Tetragonal RuInSn from first principles

This crystal was modelled from RuSn2 (I4/mcm) by making a 1 + 1 superlattice of Sn and In (001) planes.

VASP relaxed the cell in r2SCAN, with PBE PAW potentials (Ru_pv, In_d, Sn_d), a 450 eV cutoff, Gaussian smearing of 0.1 eV. A copy was also relaxed with PBEsol (Quantum ESPRESSO) and the machine-learned potential MACE-MPA-0.

Computing times, on virtual CPUs of a shared AMD EPYC server
Method | k-points | One run
r2SCAN (VASP) | 6×5×5 | not given
r2SCAN (GPAW) | 6×5×5 | 6.2 min on 8 CPUs
PBEsol (Quantum ESPRESSO) | 6×5×5 | not given
v2-sregTM (VASP) | 6×5×5 | not given
SCAN (VASP) | 6×5×5 | not given
MACE-MPA-0 | n/a | under 1 s on 1 CPU
One run is the wall time to compute the 12-atom cell from scratch, at fixed geometry with those k-points, plus any analysis of its bands, orbitals and charges, which differs between methods.

The density of states is a broadened average over interpolated bands, and can be 20% or more from the value at the Fermi level itself.

The crystal is tetragonal (P4/mbm). Its primitive cell in JSON:
{"lattice_angstrom": [[0.0, 0.0, 5.9458], [6.402, 0.0, 0.0], [0.0, 6.402, 0.0]], "species": ["Ru", "Ru", "Ru", "Ru", "In", "In", "In", "In", "Sn", "Sn", "Sn", "Sn"], "fractional": [[0.2579, 0.0, 0.0], [0.7421, 0.5, 0.5], [0.2579, 0.5, 0.5], [0.7421, 0.0, 0.0], [0.0, 0.767, 0.267], [0.0, 0.233, 0.733], [0.0, 0.733, 0.767], [0.0, 0.267, 0.233], [0.5, 0.3401, 0.8401], [0.5, 0.6599, 0.1599], [0.5, 0.1599, 0.3401], [0.5, 0.8401, 0.6599]]}

Formation energy (eV/atom): r2SCAN gives −0.125, PBEsol gives −0.117, MACE-MPA-0 gives −0.101
Volume per atom (Å³): r2SCAN gives 20.31, PBEsol gives 19.86, MACE-MPA-0 gives 20.43
Bulk modulus (GPa): MACE-MPA-0 gives 94
Density of states within 0.4 eV of E_F (states/eV per atom): r2SCAN gives 0.52, PBEsol gives 0.58

It has no band gap in r2SCAN, and the states at the Fermi level are mainly Ru d.

At 0 K, MACE-MPA-0 finds no imaginary vibration at the zone centre.